Relaxed structures from a DFT study of interstitial C in Ga2O3 (C2/m)

They can include metastable forms and reference structures, such as a clean host or a free molecule. Learned potentials proposed many of the starting structures, and made any amorphous part.

A periodic cell (CGa64O96, charge +2), relaxed in r2SCAN:
161
Lattice="0 -12.1589 0 10.8679 0 5.6456 -2.7772 -6.0795 11.2817" pbc="T T T"
Ga 0.645 -12.061 1.207
O -0.299 -7.577 1.382
O -0.285 -4.507 1.385
O -0.278 -1.451 1.394
Ga 0.687 -9.09 1.69
Ga 0.686 -6.045 1.652
Ga 0.725 -2.985 1.673
O 3.548 -7.639 2.178
O 3.535 -4.569 2.226
O 3.548 -1.522 2.161
O 3.119 -10.993 2.511
C 1.956 -11.62 2.617
O 1.204 -6.068 3.413
O 1.158 -9.146 3.481
O 1.185 -2.99 3.46
O 1.623 -12.064 3.75
Ga 4.014 -7.617 3.961
Ga 4.048 -4.582 3.991
Ga 4.013 -1.559 3.963
O -1.042 -13.641 4.245
Ga 4.062 -10.681 4.238
O 5.016 -9.153 4.198
O 5.03 -12.204 4.268
O 5.031 -6.11 4.253
O 5.034 -3.052 4.255
Ga 6.953 -12.177 4.596
Ga 6.944 -9.117 4.584
Ga 0.828 -7.562 4.586
Ga 6.945 -6.083 4.594
Ga 0.835 -4.563 4.576
Ga 6.947 -3.047 4.597
Ga 0.794 -13.764 4.753
Ga 0.736 -10.505 4.835
O 2.704 -13.706 5.32
O 8.84 -12.159 5.285
O 8.811 -9.111 5.276
O 2.704 -7.603 5.287
O 8.833 -6.077 5.29
O 2.709 -4.551 5.295
O 8.836 -3.027 5.294
O 2.683 -10.562 5.441
O 0.627 -12.145 6.012
O 6.744 -10.641 5.98
O 6.77 -7.6 5.98
O 0.665 -6.069 5.96
O 6.781 -4.552 5.993
O 0.645 -3.07 6.039
O 6.774 -1.513 5.992
O 0.625 -9.049 6.071
Ga 8.605 -10.612 6.68
Ga 8.657 -7.582 6.682
Ga 2.551 -6.063 6.678
Ga 8.67 -4.539 6.687
Ga 2.565 -3.049 6.71
Ga 8.656 -1.505 6.686
Ga 2.53 -12.141 6.761
Ga 2.554 -9.085 6.768
O 10.497 -10.557 6.948
O -1.685 -13.693 7.01
O 4.442 -12.139 7.017
O -1.695 -10.649 6.981
O 4.47 -9.107 7.021
O -1.716 -7.587 7.008
O 4.454 -6.066 7.024
O -1.7 -4.564 7.017
O 4.458 -3.029 7.032
Ga -0.689 -6.081 7.228
Ga -0.711 -15.213 7.323
Ga 5.448 -13.662 7.305
Ga -0.722 -12.166 7.329
Ga 5.455 -10.628 7.34
Ga -0.759 -9.113 7.319
Ga 5.463 -7.581 7.308
Ga 5.459 -4.549 7.308
O 8.287 -12.142 7.842
O 8.278 -9.096 7.849
O 8.308 -6.059 7.843
O 2.158 -13.679 7.85
O 2.15 -10.626 7.905
O 2.197 -7.566 7.852
O 2.186 -4.556 7.863
O 8.323 -3.012 7.854
O -0.133 -6.091 8.964
O -0.197 -15.199 9.09
O 5.913 -13.671 9.081
O -0.228 -12.163 9.085
O 5.951 -10.645 9.095
O -0.214 -9.162 9.058
O 5.919 -7.593 9.084
O 5.919 -4.551 9.083
Ga 2.677 -13.663 9.602
Ga 8.766 -12.15 9.612
Ga 8.779 -9.106 9.614
Ga 2.73 -7.609 9.595
Ga 8.783 -6.062 9.616
Ga 2.681 -4.557 9.625
Ga 8.799 -3.016 9.625
Ga 2.654 -10.639 9.663
O 3.641 -15.187 9.938
O 3.661 -12.154 9.912
O 9.806 -10.642 9.873
O 3.681 -9.137 9.905
O 9.785 -7.588 9.906
O 9.791 -4.543 9.912
O 3.658 -6.071 9.95
Ga -0.545 -16.755 10.126
Ga -0.547 -7.628 10.112
Ga 5.567 -15.192 10.232
Ga -0.604 -13.672 10.23
Ga 5.566 -12.162 10.247
Ga 5.578 -9.124 10.239
Ga 5.575 -6.073 10.234
Ga -0.59 -10.65 10.251
O 7.455 -15.185 10.927
O 1.309 -13.647 10.883
O 7.45 -12.172 10.934
O 1.303 -10.653 10.946
O 7.453 -9.124 10.931
O 1.36 -7.672 10.86
O 7.448 -6.072 10.924
O 1.349 -16.723 11
O -0.656 -6.133 11.38
O 5.373 -13.696 11.645
O -0.749 -12.175 11.635
O 5.385 -10.649 11.643
O -0.742 -9.111 11.623
O 5.376 -7.6 11.634
O 5.378 -4.549 11.634
O -0.718 -15.252 11.677
Ga 1.221 -6.225 12.132
Ga 1.172 -15.084 12.161
Ga 7.262 -13.689 12.34
Ga 1.127 -12.143 12.344
Ga 7.256 -10.649 12.336
Ga 1.134 -9.164 12.322
Ga 7.253 -7.601 12.322
Ga 7.266 -4.556 12.317
O 2.992 -15.238 12.697
O 3.035 -12.177 12.653
O 3.043 -9.134 12.657
O 3.021 -6.081 12.702
Ga 4.063 -16.731 12.948
Ga 4.03 -13.7 12.942
Ga 4.045 -10.657 12.945
Ga 4.05 -7.619 12.948
O 6.915 -15.213 13.494
O 6.917 -12.172 13.491
O 6.914 -9.124 13.486
O 6.869 -6.077 13.46
O 4.519 -16.732 14.722
O 4.51 -13.689 14.708
O 4.522 -10.647 14.717
O 4.529 -7.609 14.716
Ga 7.355 -6.1 15.211
Ga 7.381 -15.231 15.27
Ga 7.382 -12.177 15.264
Ga 7.382 -9.131 15.262
O 8.393 -16.759 15.55
O 8.38 -10.653 15.545
O 8.385 -7.601 15.53
O 8.377 -13.706 15.558

A periodic cell (CGa64O96, charge +4), relaxed in r2SCAN:
161
Lattice="0 -12.1589 0 10.8679 0 5.6456 -2.7772 -6.0795 11.2817" pbc="T T T"
Ga -0.025 -12.115 0.586
O -0.307 -7.571 1.37
O -0.289 -4.51 1.383
Ga 0.687 -6.044 1.645
Ga 0.653 -9.099 1.655
Ga 0.691 -2.963 1.651
O 3.656 -1.499 2.125
C 2.137 -11.651 2.22
O 3.538 -7.641 2.153
O 3.529 -4.564 2.201
O 3.27 -10.983 2.38
O 1.363 -11.939 3.159
O 1.188 -9.112 3.414
O 1.199 -6.069 3.411
O 1.198 -3.003 3.419
Ga 4.01 -7.618 3.94
Ga 4.051 -1.557 3.936
Ga 4.043 -4.579 3.974
O 5.058 -12.191 4.215
Ga 4.082 -10.675 4.18
O 5.029 -9.149 4.164
O 5.02 -6.11 4.224
O 5.045 -3.056 4.236
Ga 6.937 -12.174 4.617
Ga 6.951 -9.103 4.581
Ga 0.829 -7.574 4.568
Ga 6.934 -6.088 4.569
Ga 0.833 -4.569 4.559
Ga 6.951 -3.074 4.586
Ga 0.771 -13.785 4.681
Ga 0.759 -10.533 4.651
O 2.673 -13.633 5.196
O 8.982 -12.162 5.315
O 2.65 -10.631 5.3
O 8.807 -9.111 5.311
O 2.698 -7.611 5.268
O 8.826 -6.084 5.279
O 2.702 -4.548 5.282
O 8.817 -3.054 5.311
O 0.619 -12.162 5.86
O 6.738 -10.658 5.983
O 0.626 -9.098 5.984
O 6.751 -7.603 5.959
O 0.656 -6.075 5.99
O 6.761 -4.567 5.97
O 0.646 -3.062 5.999
O 6.76 -1.5 5.987
Ga 2.518 -12.159 6.659
Ga 2.516 -9.108 6.701
Ga 8.646 -7.568 6.675
Ga 2.54 -6.077 6.66
Ga 8.662 -4.569 6.678
Ga 2.541 -3.069 6.684
Ga 8.516 -10.545 6.786
Ga 8.543 -1.592 6.776
O -1.696 -10.66 6.944
O -1.68 -13.692 6.967
O 4.424 -12.15 6.955
O 4.429 -9.124 6.965
O 4.424 -6.077 7.019
O 4.428 -3.038 6.997
O 10.419 -10.56 7.076
O -1.691 -7.573 7.107
O -1.688 -4.591 7.111
O 10.451 -1.515 7.072
Ga -0.699 -12.168 7.239
Ga -0.741 -9.136 7.239
Ga -0.71 -15.207 7.277
Ga 5.409 -13.669 7.299
Ga 5.409 -10.641 7.33
Ga 5.434 -7.6 7.278
Ga -0.638 -6.082 7.318
Ga 5.442 -4.559 7.286
O 2.153 -13.68 7.782
O 8.226 -12.151 7.839
O 2.134 -10.653 7.822
O 2.128 -7.589 7.827
O 8.298 -6.066 7.836
O 8.197 -9.035 7.883
O 2.129 -4.572 7.858
O 8.219 -3.093 7.884
O -0.223 -12.166 9.015
O -0.216 -9.203 9
O -0.203 -15.17 9.05
O 5.878 -13.681 9.07
O 5.921 -10.646 9.079
O 5.857 -7.603 9.062
O 5.859 -4.557 9.07
O -0.255 -6.079 9.181
Ga 2.652 -13.665 9.547
Ga 8.751 -12.155 9.604
Ga 2.624 -10.656 9.595
Ga 8.778 -9.101 9.621
Ga 2.711 -7.621 9.552
Ga 8.804 -6.072 9.593
Ga 2.676 -4.567 9.601
Ga 8.788 -3.042 9.625
O 9.805 -13.661 9.841
O 9.784 -10.641 9.846
O 3.599 -15.19 9.935
O 3.64 -12.159 9.878
O 3.637 -9.151 9.88
O 9.787 -7.594 9.932
O 9.792 -4.551 9.939
O 3.613 -6.088 9.984
Ga -0.53 -7.745 10.078
Ga -0.535 -16.623 10.155
Ga 5.538 -15.196 10.221
Ga -0.602 -13.634 10.186
Ga 5.554 -12.166 10.241
Ga -0.591 -10.685 10.203
Ga 5.552 -9.13 10.223
Ga 5.56 -6.083 10.212
O 1.297 -7.595 10.836
O 7.457 -15.195 10.929
O 1.294 -13.671 10.851
O 7.434 -12.181 10.923
O 1.284 -10.631 10.913
O 7.457 -9.125 10.933
O 7.456 -6.079 10.886
O 1.302 -16.79 11.006
O -0.73 -15.275 11.643
O 5.372 -13.709 11.646
O -0.752 -12.166 11.603
O 5.39 -10.648 11.639
O -0.749 -9.041 11.602
O 5.401 -7.633 11.603
O 5.396 -4.532 11.606
Ga 1.183 -15.084 12.161
Ga 7.296 -7.628 12.243
Ga 1.478 -6.233 12.151
Ga 7.3 -4.546 12.239
O -0.876 -18.06 12.251
Ga 7.259 -13.695 12.341
Ga 1.123 -12.142 12.325
Ga 7.254 -10.652 12.343
Ga 1.144 -9.167 12.32
O 3.022 -12.18 12.621
O 3.064 -9.116 12.639
O 3.002 -15.267 12.695
O 3.194 -6.088 12.739
Ga 4.015 -13.702 12.926
Ga 4.035 -10.666 12.924
Ga 4.159 -16.698 12.979
Ga 4.157 -7.661 12.977
O 6.821 -6.086 13.342
O 6.967 -15.256 13.516
O 6.927 -12.177 13.489
O 6.97 -9.09 13.513
O 4.519 -13.695 14.687
O 4.525 -10.655 14.693
O 4.601 -16.737 14.757
O 4.607 -7.604 14.755
Ga 7.268 -6.108 15.038
Ga 7.369 -15.247 15.305
Ga 7.383 -12.178 15.261
Ga 7.382 -9.113 15.304
O 8.379 -13.722 15.554
O 8.382 -10.641 15.551
O 8.373 -16.864 15.734
O 8.381 -7.499 15.697

A periodic cell (CGa64O96), relaxed in r2SCAN:
161
Lattice="0 -12.1589 0 10.8679 0 5.6456 -2.7772 -6.0795 11.2817" pbc="T T T"
O -0.288 -10.648 1.383
O -0.285 -7.58 1.36
O -0.301 -4.533 1.361
O -0.287 -1.517 1.377
Ga 0.681 -9.115 1.643
Ga 0.7 -6.047 1.641
Ga 0.722 -12.162 1.658
Ga 0.72 -3.029 1.652
O 3.604 -4.445 2.142
O 3.568 -10.76 2.233
O 3.554 -1.517 2.215
O 3.204 -6.82 2.336
C 3.555 -8.014 2.543
O 1.179 -12.153 3.434
O 1.196 -9.083 3.416
O 1.05 -6.059 3.447
O 1.18 -3.036 3.432
Ga 4.017 -4.661 3.923
Ga 4.069 -10.715 3.989
Ga 4.056 -1.589 3.979
O 5.06 -12.235 4.287
O 5.044 -6.152 4.334
O 5.024 -3.124 4.265
Ga 4.173 -7.788 4.364
O 5.171 -9.321 4.493
Ga 0.827 -13.674 4.585
Ga 6.958 -12.193 4.628
Ga 0.836 -10.627 4.582
Ga 7.043 -9.172 4.613
Ga 0.799 -7.583 4.608
Ga 6.951 -6.099 4.612
Ga 0.803 -4.545 4.604
Ga 6.926 -3.069 4.609
O 2.712 -13.683 5.282
O 8.847 -12.184 5.31
O 2.71 -10.623 5.278
O 8.87 -9.125 5.305
O 8.833 -6.084 5.295
O 2.702 -4.586 5.269
O 8.818 -3.047 5.296
O 2.671 -7.59 5.419
O 0.653 -12.152 5.983
O 6.832 -10.694 6.046
O 0.63 -9.116 5.984
O 6.792 -7.611 6.025
O 0.629 -6.066 6.009
O 6.778 -4.572 6.01
O 0.655 -3.032 5.995
O 6.775 -1.542 6.012
Ga 2.536 -12.153 6.667
Ga 8.681 -10.666 6.723
Ga 2.497 -9.1 6.737
Ga 8.674 -7.596 6.704
Ga 2.512 -6.07 6.725
Ga 8.661 -4.556 6.697
Ga 2.542 -3.031 6.673
Ga 8.67 -1.531 6.7
O -1.691 -13.666 7.01
O 4.439 -12.137 7.02
O -1.701 -10.63 7.003
O -1.705 -7.577 7.008
O -1.694 -4.531 7.025
O 4.441 -3.029 7.02
O 4.427 -9.088 7.069
O 4.437 -6.083 7.051
Ga -0.682 -15.177 7.3
Ga 5.434 -13.663 7.308
Ga -0.691 -12.144 7.28
Ga 5.446 -10.616 7.29
Ga -0.718 -9.101 7.278
Ga 5.469 -7.585 7.345
Ga -0.709 -6.059 7.305
Ga 5.433 -4.553 7.303
O 2.178 -13.666 7.838
O 2.159 -10.636 7.829
O 2.176 -4.538 7.85
O 8.318 -12.181 7.872
O 8.322 -9.123 7.854
O 2.126 -7.583 7.901
O 8.314 -6.075 7.857
O 8.298 -3.04 7.857
O -0.213 -12.136 9.047
O -0.237 -9.085 9.046
O -0.202 -15.175 9.073
O 5.903 -13.667 9.082
O 5.906 -10.628 9.074
O 5.948 -7.583 9.104
O -0.221 -6.057 9.073
O 5.905 -4.539 9.079
Ga 2.624 -13.655 9.618
Ga 8.791 -12.159 9.641
Ga 2.686 -10.611 9.575
Ga 8.773 -9.125 9.63
Ga 2.658 -7.575 9.643
Ga 8.79 -6.072 9.629
Ga 2.659 -4.537 9.62
Ga 8.769 -3.026 9.629
O 3.629 -15.168 9.926
O 9.785 -13.68 9.922
O 3.635 -12.143 9.914
O 9.79 -10.635 9.908
O 3.661 -9.094 9.902
O 9.762 -7.606 9.925
O 3.653 -6.055 9.917
O 9.759 -4.54 9.933
Ga -0.589 -16.702 10.225
Ga 5.546 -15.183 10.242
Ga -0.584 -13.65 10.224
Ga 5.553 -12.148 10.235
Ga -0.622 -10.596 10.172
Ga 5.561 -9.113 10.243
Ga -0.595 -7.577 10.219
Ga 5.564 -6.059 10.244
O 1.315 -10.55 10.838
O 1.315 -16.71 10.928
O 7.432 -15.177 10.932
O 1.294 -13.61 10.945
O 7.439 -12.151 10.931
O 7.439 -9.123 10.934
O 1.312 -7.572 10.93
O 7.448 -6.06 10.931
O -0.801 -12.069 11.541
O -0.781 -15.197 11.598
O 5.373 -13.663 11.64
O 5.371 -10.639 11.636
O -0.749 -9.087 11.601
O 5.391 -7.586 11.634
O -0.741 -6.072 11.62
O 5.392 -4.549 11.635
Ga 1.163 -11.972 12.117
Ga 1.147 -15.31 12.318
Ga 7.265 -13.668 12.33
Ga 7.256 -10.633 12.333
Ga 1.155 -9.047 12.304
Ga 7.264 -7.585 12.322
Ga 1.159 -6.108 12.331
Ga 7.273 -4.543 12.326
O 3.074 -9.103 12.636
O 3.082 -15.225 12.692
O 3.017 -12.162 12.675
O 3.077 -6.086 12.665
Ga 4.089 -16.737 12.974
Ga 4.045 -13.679 12.954
Ga 4.038 -10.639 12.95
Ga 4.08 -7.599 12.963
O 6.901 -15.187 13.488
O 6.893 -12.153 13.484
O 6.885 -9.105 13.475
O 6.901 -6.067 13.48
O 4.597 -16.773 14.737
O 4.519 -13.705 14.733
O 4.518 -10.665 14.722
O 4.54 -7.63 14.739
Ga 7.347 -9.096 15.249
Ga 7.405 -15.191 15.253
Ga 7.374 -12.149 15.255
Ga 7.367 -6.072 15.254
O 8.378 -16.719 15.537
O 8.384 -13.662 15.527
O 8.349 -10.613 15.508
O 8.367 -7.59 15.533

A periodic cell (CGa64O96, charge +1, atomic moments summing to 0.8 μB), relaxed in r2SCAN:
161
Lattice="0 -12.1589 0 10.8679 0 5.6456 -2.7772 -6.0795 11.2817" pbc="T T T"
O -0.293 -10.65 1.389
O -0.289 -7.587 1.363
O -0.307 -4.532 1.366
O -0.296 -1.515 1.387
Ga 0.68 -6.047 1.65
Ga 0.717 -12.166 1.667
Ga 0.672 -9.122 1.654
Ga 0.71 -3.027 1.664
O 3.574 -10.75 2.207
O 3.599 -4.499 2.16
O 3.548 -1.532 2.228
O 3.148 -6.927 2.392
C 3.457 -8.066 2.614
O 1.184 -12.15 3.442
O 1.21 -9.075 3.421
O 1.178 -3.036 3.442
O 1.057 -6.059 3.452
Ga 4.043 -10.701 3.976
Ga 4.016 -4.609 3.952
Ga 4.051 -1.562 3.993
O 5.051 -12.205 4.283
O 5.057 -6.119 4.281
O 5.029 -3.093 4.273
O 5.158 -9.275 4.38
Ga 4.251 -7.726 4.529
Ga 0.82 -13.673 4.596
Ga 6.955 -12.184 4.624
Ga 0.829 -10.628 4.593
Ga 7.046 -9.169 4.607
Ga 0.77 -7.58 4.614
Ga 6.976 -6.08 4.606
Ga 0.793 -4.543 4.611
Ga 6.935 -3.054 4.616
O 2.708 -13.681 5.296
O 8.84 -12.172 5.314
O 2.709 -10.614 5.281
O 8.867 -9.122 5.31
O 8.836 -6.087 5.301
O 2.697 -4.586 5.28
O 8.819 -3.044 5.306
O 2.665 -7.589 5.404
O 0.653 -12.153 5.998
O 6.811 -10.666 6.027
O 0.628 -9.112 5.987
O 6.769 -7.608 6.009
O 0.627 -6.073 6.013
O 6.775 -4.57 6.008
O 0.652 -3.036 6.007
O 6.769 -1.531 6.014
Ga 2.534 -12.162 6.679
Ga 8.671 -10.661 6.723
Ga 2.489 -9.109 6.742
Ga 8.668 -7.595 6.704
Ga 2.501 -6.07 6.738
Ga 8.654 -4.549 6.707
Ga 2.537 -3.03 6.685
Ga 8.661 -1.524 6.709
O -1.687 -13.673 7.03
O 4.435 -12.14 7.027
O -1.695 -10.645 7.018
O 4.439 -9.077 7.008
O -1.706 -7.589 7.009
O 4.444 -6.102 7.016
O -1.693 -4.536 7.039
O 4.436 -3.035 7.029
Ga -0.68 -15.184 7.319
Ga 5.43 -13.666 7.313
Ga -0.683 -12.156 7.305
Ga 5.439 -10.616 7.293
Ga -0.719 -9.111 7.287
Ga -0.717 -6.069 7.306
Ga 5.43 -4.561 7.305
Ga 5.487 -7.59 7.377
O 2.164 -10.642 7.836
O 2.169 -13.672 7.861
O 8.304 -12.171 7.877
O 8.306 -9.119 7.852
O 2.135 -7.593 7.898
O 8.301 -6.076 7.857
O 2.174 -4.544 7.853
O 8.289 -3.035 7.865
O -0.196 -15.188 9.098
O 5.894 -13.672 9.088
O -0.198 -12.154 9.079
O 5.89 -10.628 9.078
O -0.231 -9.099 9.055
O 5.957 -7.594 9.126
O -0.22 -6.079 9.071
O 5.893 -4.554 9.084
Ga 2.626 -13.672 9.639
Ga 8.788 -12.156 9.645
Ga 2.69 -10.62 9.581
Ga 8.755 -9.127 9.631
Ga 2.655 -7.591 9.648
Ga 8.773 -6.07 9.632
Ga 2.673 -4.56 9.614
Ga 8.764 -3.025 9.637
O 3.623 -15.186 9.947
O 9.78 -13.677 9.931
O 3.624 -12.154 9.939
O 9.789 -10.628 9.908
O 3.665 -9.103 9.897
O 9.746 -7.606 9.919
O 3.659 -6.077 9.911
O 9.752 -4.543 9.937
Ga -0.589 -16.732 10.22
Ga 5.546 -15.189 10.243
Ga -0.585 -13.666 10.243
Ga 5.552 -12.154 10.24
Ga -0.616 -10.605 10.189
Ga -0.596 -7.593 10.225
Ga 5.561 -9.123 10.264
Ga 5.563 -6.066 10.264
O 1.32 -10.559 10.849
O 1.317 -16.751 10.908
O 7.427 -15.184 10.94
O 7.436 -12.155 10.937
O 7.436 -9.134 10.947
O 1.308 -7.595 10.937
O 7.442 -6.063 10.945
O 1.31 -13.654 11.015
O -0.739 -15.2 11.647
O 5.369 -13.671 11.645
O -0.761 -12.103 11.595
O 5.369 -10.65 11.644
O -0.746 -9.108 11.619
O 5.388 -7.596 11.648
O -0.742 -6.083 11.626
O 5.38 -4.548 11.643
Ga 1.187 -11.97 12.125
Ga 1.175 -15.365 12.264
Ga 7.268 -13.674 12.334
Ga 7.261 -10.642 12.344
Ga 1.147 -9.068 12.323
Ga 7.261 -7.593 12.339
Ga 1.151 -6.138 12.33
Ga 7.27 -4.549 12.338
O 3.064 -9.114 12.643
O 3.046 -15.216 12.709
O 3.009 -12.171 12.7
O 3.067 -6.094 12.66
Ga 4.072 -16.74 12.971
Ga 4.051 -13.683 12.96
Ga 4.04 -10.643 12.958
Ga 4.071 -7.607 12.968
O 6.901 -15.19 13.496
O 6.895 -12.163 13.493
O 6.893 -9.117 13.489
O 6.905 -6.071 13.493
O 4.585 -16.763 14.731
O 4.525 -13.697 14.735
O 4.527 -10.65 14.726
O 4.534 -7.621 14.741
Ga 7.404 -15.198 15.258
Ga 7.381 -12.161 15.261
Ga 7.355 -9.11 15.264
Ga 7.371 -6.08 15.268
O 8.359 -10.629 15.532
O 8.369 -7.6 15.547
O 8.382 -16.723 15.557
O 8.389 -13.675 15.553

A periodic cell (CGa64O96, charge +3, atomic moments summing to 0.7 μB), relaxed in r2SCAN:
161
Lattice="0 -12.1589 0 10.8679 0 5.6456 -2.7772 -6.0795 11.2817" pbc="T T T"
Ga 0.239 -12.145 0.598
O -0.294 -7.61 1.372
O -0.286 -4.519 1.381
Ga 0.681 -6.065 1.638
Ga 0.672 -9.151 1.656
Ga 0.706 -2.977 1.661
O 3.582 -1.504 2.138
O 3.548 -7.63 2.165
O 3.532 -4.562 2.202
O 3.346 -10.784 2.429
C 2.095 -11.135 2.466
O 1.533 -11.908 3.232
O 1.195 -6.076 3.403
O 1.179 -3.002 3.441
O 1.148 -9.137 3.453
Ga 4.015 -7.599 3.946
Ga 4.009 -1.545 3.929
Ga 4.044 -4.567 3.97
O 5.049 -12.206 4.249
O 5.053 -9.111 4.207
O 5.028 -6.094 4.235
O 5.03 -3.036 4.239
Ga 4.15 -10.653 4.286
Ga 6.954 -12.179 4.604
Ga 6.971 -9.103 4.574
Ga 0.818 -7.561 4.577
Ga 6.943 -6.081 4.577
Ga 0.829 -4.577 4.562
Ga 6.944 -3.056 4.582
Ga 0.757 -13.804 4.727
Ga 0.695 -10.51 4.756
O 2.657 -13.643 5.232
O 8.906 -12.162 5.304
O 2.649 -10.624 5.327
O 8.82 -9.122 5.287
O 2.696 -7.616 5.266
O 8.833 -6.08 5.278
O 2.702 -4.546 5.278
O 8.822 -3.039 5.296
O 0.608 -12.151 5.884
O 6.737 -10.652 5.974
O 0.612 -9.069 6.032
O 6.771 -7.601 5.966
O 0.658 -6.075 5.965
O 6.77 -4.558 5.974
O 0.636 -3.08 6.024
O 6.764 -1.513 5.98
Ga 2.521 -12.153 6.687
Ga 8.565 -10.598 6.728
Ga 2.523 -9.098 6.719
Ga 8.66 -7.582 6.67
Ga 2.542 -6.071 6.668
Ga 8.667 -4.56 6.674
Ga 2.546 -3.063 6.689
Ga 8.592 -1.561 6.732
O -1.677 -13.694 6.98
O 4.427 -12.143 6.977
O -1.69 -10.647 6.959
O 10.467 -10.631 7.027
O 4.438 -9.131 6.976
O -1.721 -7.575 7.034
O 4.439 -6.078 7.002
O -1.708 -4.58 7.041
O 4.435 -3.029 6.999
O 10.508 -1.489 7.064
Ga -0.72 -15.22 7.316
Ga 5.425 -13.665 7.293
Ga -0.711 -12.165 7.276
Ga 5.435 -10.639 7.338
Ga -0.76 -9.11 7.303
Ga 5.442 -7.601 7.275
Ga -0.676 -6.083 7.26
Ga 5.441 -4.555 7.281
O 2.132 -13.676 7.798
O 8.223 -12.16 7.834
O 2.123 -10.643 7.837
O 8.244 -9.08 7.848
O 2.164 -7.584 7.826
O 8.309 -6.072 7.827
O 2.166 -4.566 7.85
O 8.267 -3.064 7.863
O -0.229 -12.161 9.044
O -0.179 -6.088 9.033
O -0.224 -15.215 9.083
O 5.897 -13.672 9.065
O 5.934 -10.648 9.086
O -0.249 -9.138 9.053
O 5.89 -7.61 9.054
O 5.89 -4.551 9.058
Ga 2.65 -13.663 9.561
Ga 8.748 -12.162 9.593
Ga 2.623 -10.652 9.608
Ga 8.755 -9.101 9.604
Ga 2.711 -7.617 9.563
Ga 8.791 -6.072 9.591
Ga 2.676 -4.562 9.61
Ga 8.788 -3.039 9.618
O 9.763 -10.641 9.849
O 3.618 -15.183 9.909
O 9.806 -13.658 9.856
O 3.643 -12.156 9.873
O 3.65 -9.152 9.871
O 9.777 -7.598 9.909
O 3.642 -6.084 9.931
O 9.788 -4.554 9.918
Ga -0.529 -16.738 10.181
Ga 5.543 -15.191 10.21
Ga -0.602 -13.665 10.21
Ga 5.552 -12.165 10.243
Ga -0.598 -10.651 10.225
Ga 5.549 -9.129 10.225
Ga -0.537 -7.628 10.154
Ga 5.561 -6.08 10.2
O 1.343 -7.65 10.847
O 7.447 -15.188 10.915
O 1.303 -13.66 10.867
O 7.441 -12.175 10.925
O 1.288 -10.642 10.915
O 7.439 -9.128 10.922
O 7.442 -6.077 10.88
O 1.347 -16.748 10.998
O -0.725 -15.246 11.643
O 5.372 -13.698 11.633
O -0.755 -12.169 11.61
O 5.384 -10.648 11.635
O -0.753 -9.078 11.611
O 5.372 -7.616 11.603
O -0.713 -6.075 11.553
O 5.374 -4.54 11.6
Ga 1.274 -6.231 12.137
Ga 1.179 -15.094 12.178
Ga 7.273 -4.543 12.248
Ga 7.261 -13.687 12.332
Ga 1.124 -12.143 12.32
Ga 7.256 -10.649 12.333
Ga 1.139 -9.159 12.31
Ga 7.262 -7.619 12.255
O 3.029 -12.174 12.629
O 3.049 -9.124 12.644
O 3.006 -15.24 12.694
O 3.066 -6.082 12.697
Ga 4.091 -16.724 12.945
Ga 4.028 -13.694 12.93
Ga 4.037 -10.657 12.93
Ga 4.08 -7.623 12.948
O 6.809 -6.078 13.352
O 6.945 -15.235 13.493
O 6.925 -12.171 13.484
O 6.949 -9.099 13.494
O 4.556 -16.739 14.726
O 4.53 -13.681 14.691
O 4.524 -10.645 14.699
O 4.572 -7.599 14.72
Ga 7.236 -6.095 15.067
Ga 7.386 -15.241 15.277
Ga 7.385 -12.172 15.256
Ga 7.381 -9.104 15.281
O 8.377 -13.71 15.543
O 8.374 -10.635 15.539
O 8.344 -16.838 15.65
O 8.341 -7.506 15.642

A periodic cell (CGa32O48, charge +2), relaxed in r2SCAN:
81
Lattice="7.5168 1.5199 -5.6385 -6.1282 7.5993 -0.0024 4.7396 7.5993 5.6432" pbc="T T T"
O 3.427 6.077 -5.31
Ga 5.324 3.042 -4.595
Ga 5.303 6.046 -4.611
O 7.245 3.067 -4.281
O 1.141 7.639 -4.251
Ga 2.098 6.092 -4.002
Ga 2.145 9.16 -3.972
O 4.938 7.614 -3.484
O 4.998 1.542 -3.416
O 4.957 4.562 -3.434
C 3.558 12.193 -3.062
O 2.682 3.014 -2.351
O 2.604 6.09 -2.23
O 8.698 7.602 -2.175
O 2.561 9.159 -2.176
O 2.971 12.186 -1.845
Ga 5.485 4.583 -1.69
Ga -0.653 6.047 -1.675
Ga 5.449 7.622 -1.724
Ga -0.614 9.12 -1.672
Ga 5.393 10.664 -1.552
O 6.415 9.164 -1.458
Ga 5.412 13.652 -1.53
O 0.328 4.521 -1.392
O 6.467 6.105 -1.391
O 0.317 7.575 -1.34
O 0.341 10.669 -1.344
O 6.437 12.15 -1.345
Ga 2.229 1.504 -1.2
Ga 2.25 4.533 -1.208
Ga 2.213 7.6 -1.077
Ga 8.345 9.141 -1.045
Ga 8.334 6.174 -0.908
Ga 2.212 10.584 -0.91
O -2.029 6.012 -0.417
O 4.105 7.631 -0.414
O 4.147 4.597 -0.332
O -1.964 9.059 -0.333
O 10.226 9.118 -0.339
O 4.097 10.596 -0.235
O 4.105 13.753 -0.229
O 2.13 3.02 0.022
O -4.047 7.62 0.334
O 8.18 10.636 0.314
O 2.061 6.05 0.361
O 8.142 7.638 0.389
O 2.015 9.087 0.387
O 2.005 12.17 0.387
Ga -2.164 7.446 0.848
Ga -2.163 10.621 0.835
Ga 3.931 6.198 0.882
Ga 3.91 9.131 1.101
Ga 3.908 12.178 1.114
Ga 3.958 15.231 1.096
Ga 0.731 3.068 1.262
O -0.299 4.574 1.351
O 5.758 6.034 1.4
O -0.348 7.592 1.417
O 5.816 9.101 1.361
O -0.372 10.613 1.434
O 5.824 12.169 1.387
Ga 6.823 10.631 1.577
Ga 0.724 6.077 1.683
Ga 6.783 7.572 1.659
Ga 0.678 9.099 1.684
Ga 0.669 12.131 1.679
O 3.552 7.561 2.184
O 3.508 10.646 2.23
O 3.554 13.703 2.235
O 3.144 4.204 2.419
O -3.016 9.513 2.41
O 1.212 9.115 3.423
O 1.169 12.131 3.426
O 1.183 15.148 3.411
Ga 4.013 7.585 3.972
Ga 4.03 10.617 3.969
O 5.04 9.095 4.222
O -1.112 13.65 4.197
Ga 0.841 10.622 4.584
Ga 0.795 13.639 4.563
O 2.721 10.631 5.294
